Relaxed structures: TaNbAs2

One point defect at a time was put into strained TaNbAs2: As vacancy (next to 2 Nb and 4 Ta); Nb vacancy; Ta-on-Nb antisite. The perfect cell has 36 atoms. Its lattice was held, and the atoms relaxed.

TaNbAs2 (Imm2), under -2.4% of biaxial strain in the (001) plane ({001} on the underlying tetragonal axes), relaxed in PBEsol (Quantum ESPRESSO):
{"group": "Imm2", "cell": {"a": 3.344, "b": 3.363, "c": 11.927}, "sites": [["As", "2a", 0, 0, 0.9164], ["As", "2b", 0, 0.5, 0.1663], ["Nb", "2a", 0, 0, 0.5007], ["Ta", "2b", 0, 0.5, 0.7513]]}

TaNbAs2 (Imm2), under -2.4% of biaxial strain in the (001) plane ({001} on the underlying tetragonal axes), relaxed in SOGGA11 (VASP):
{"group": "Imm2", "cell": {"a": 3.344, "b": 3.363, "c": 12.3}, "sites": [["As", "2a", 0, 0, 0.9165], ["As", "2b", 0, 0.5, 0.1648], ["Nb", "2a", 0, 0, 0.5012], ["Ta", "2b", 0, 0.5, 0.7522]]}

A neutral As vacancy (next to 2 Nb and 4 Ta) in TaNbAs2 (Imm2), under -2.4% of biaxial strain in the (001) plane ({001} on the underlying tetragonal axes), 36-atom cell, relaxed in PBEsol (Quantum ESPRESSO):
{"group": "Imm2", "cell": {"a": 10.031, "b": 10.088, "c": 11.927}, "sites": [["As", "2a", 0, 0, 0.9161], ["As", "4c", 0.1642, 0.5, 0.4167], ["As", "4c", 0.1706, 0, 0.6656], ["As", "4d", 0, 0.1689, 0.1655], ["As", "4d", 0, 0.3352, 0.9175], ["As", "8e", 0.1672, 0.1672, 0.4154], ["As", "8e", 0.1684, 0.3316, 0.6678], ["Nb", "2a", 0, 0, 0.5013], ["Nb", "4c", 0.1659, 0.5, 0.9997], ["Nb", "4d", 0, 0.3324, 0.5029], ["Nb", "8e", 0.1665, 0.1667, 0.0005], ["Ta", "2b", 0, 0.5, 0.7507], ["Ta", "4c", 0.1652, 0, 0.2515], ["Ta", "4d", 0, 0.1652, 0.7505], ["Ta", "8e", 0.1618, 0.3363, 0.251]]}

A neutral As vacancy (next to 2 Nb and 4 Ta) in TaNbAs2 (Imm2), under -2.4% of biaxial strain in the (001) plane ({001} on the underlying tetragonal axes), 36-atom cell, relaxed in SOGGA11 (VASP):
{"group": "Imm2", "cell": {"a": 10.031, "b": 10.088, "c": 12.3}, "sites": [["As", "2b", 0, 0.5, 0.9161], ["As", "4c", 0.1644, 0, 0.4175], ["As", "4c", 0.173, 0.5, 0.6637], ["As", "4d", 0, 0.1653, 0.9164], ["As", "4d", 0, 0.3307, 0.1639], ["As", "8e", 0.167, 0.3331, 0.4155], ["As", "8e", 0.1685, 0.1687, 0.6663], ["Nb", "2b", 0, 0.5, 0.5018], ["Nb", "4c", 0.1661, 0, 0.9986], ["Nb", "4d", 0, 0.1677, 0.5037], ["Nb", "8e", 0.1662, 0.3329, 0.0015], ["Ta", "2a", 0, 0, 0.751], ["Ta", "4c", 0.1654, 0.5, 0.2521], ["Ta", "4d", 0, 0.3357, 0.7506], ["Ta", "8e", 0.1613, 0.1639, 0.2529]]}

A neutral Nb vacancy in TaNbAs2 (Imm2), under -2.4% of biaxial strain in the (001) plane ({001} on the underlying tetragonal axes), 36-atom cell, spin-polarized, relaxed in PBEsol (Quantum ESPRESSO):
{"group": "Imm2", "cell": {"a": 10.031, "b": 10.088, "c": 11.927}, "sites": [["As", "2a", 0, 0, 0.8324], ["As", "2b", 0, 0.5, 0.5852], ["As", "4c", 0.1621, 0.5, 0.3249], ["As", "4c", 0.1686, 0, 0.0818], ["As", "4d", 0, 0.1668, 0.5836], ["As", "4d", 0, 0.3351, 0.8345], ["As", "8e", 0.16, 0.3354, 0.0848], ["As", "8e", 0.1641, 0.1683, 0.3328], ["Nb", "4c", 0.167, 0, 0.6671], ["Nb", "4d", 0, 0.1642, 0.1664], ["Nb", "8e", 0.1682, 0.3315, 0.6674], ["Ta", "2a", 0, 0, 0.4193], ["Ta", "4c", 0.1711, 0.5, 0.9202], ["Ta", "4d", 0, 0.3341, 0.4205], ["Ta", "8e", 0.1695, 0.1651, 0.9177]]}

A neutral Nb vacancy in TaNbAs2 (Imm2), under -2.4% of biaxial strain in the (001) plane ({001} on the underlying tetragonal axes), 36-atom cell, spin-polarized, relaxed in SOGGA11 (VASP):
{"group": "Imm2", "cell": {"a": 10.031, "b": 10.088, "c": 12.3}, "sites": [["As", "2a", 0, 0, 0.8298], ["As", "2b", 0, 0.5, 0.5846], ["As", "4c", 0.1628, 0.5, 0.3254], ["As", "4c", 0.1674, 0, 0.0821], ["As", "4d", 0, 0.1667, 0.5836], ["As", "4d", 0, 0.3354, 0.8325], ["As", "8e", 0.1613, 0.3342, 0.0845], ["As", "8e", 0.1649, 0.168, 0.3314], ["Nb", "4c", 0.1687, 0, 0.6675], ["Nb", "4d", 0, 0.1661, 0.1677], ["Nb", "8e", 0.1681, 0.3318, 0.6673], ["Ta", "2a", 0, 0, 0.4202], ["Ta", "4c", 0.1702, 0.5, 0.9221], ["Ta", "4d", 0, 0.3339, 0.4206], ["Ta", "8e", 0.1685, 0.1652, 0.9187]]}

A neutral Ta-on-Nb antisite in TaNbAs2 (Imm2), under -2.4% of biaxial strain in the (001) plane ({001} on the underlying tetragonal axes), 36-atom cell, relaxed in PBEsol (Quantum ESPRESSO):
{"group": "Imm2", "cell": {"a": 10.031, "b": 10.088, "c": 11.927}, "sites": [["As", "2a", 0, 0, 0.8331], ["As", "2b", 0, 0.5, 0.5827], ["As", "4c", 0.1664, 0, 0.0832], ["As", "4c", 0.1668, 0.5, 0.3329], ["As", "4d", 0, 0.1668, 0.5829], ["As", "4d", 0, 0.3331, 0.8329], ["As", "8e", 0.1669, 0.1665, 0.3331], ["As", "8e", 0.1669, 0.3333, 0.0831], ["Nb", "4c", 0.1664, 0, 0.6674], ["Nb", "4d", 0, 0.1671, 0.1677], ["Nb", "8e", 0.1666, 0.3335, 0.6673], ["Ta", "2a", 0, 0, 0.418], ["Ta", "2b", 0, 0.5, 0.1673], ["Ta", "4c", 0.1662, 0.5, 0.918], ["Ta", "4d", 0, 0.3331, 0.4177], ["Ta", "8e", 0.1667, 0.1667, 0.9181]]}

A neutral Ta-on-Nb antisite in TaNbAs2 (Imm2), under -2.4% of biaxial strain in the (001) plane ({001} on the underlying tetragonal axes), 36-atom cell, relaxed in SOGGA11 (VASP):
{"group": "Imm2", "cell": {"a": 10.031, "b": 10.088, "c": 12.3}, "sites": [["As", "2a", 0, 0, 0.8317], ["As", "2b", 0, 0.5, 0.5827], ["As", "4c", 0.1663, 0, 0.0833], ["As", "4c", 0.1672, 0.5, 0.3317], ["As", "4d", 0, 0.1669, 0.583], ["As", "4d", 0, 0.3332, 0.8315], ["As", "8e", 0.1669, 0.1665, 0.3315], ["As", "8e", 0.1676, 0.333, 0.083], ["Nb", "4c", 0.1662, 0, 0.6679], ["Nb", "4d", 0, 0.1673, 0.1682], ["Nb", "8e", 0.1665, 0.3336, 0.6679], ["Ta", "2a", 0, 0, 0.4189], ["Ta", "2b", 0, 0.5, 0.1679], ["Ta", "4c", 0.1663, 0.5, 0.9188], ["Ta", "4d", 0, 0.3331, 0.4185], ["Ta", "8e", 0.1666, 0.1667, 0.919]]}
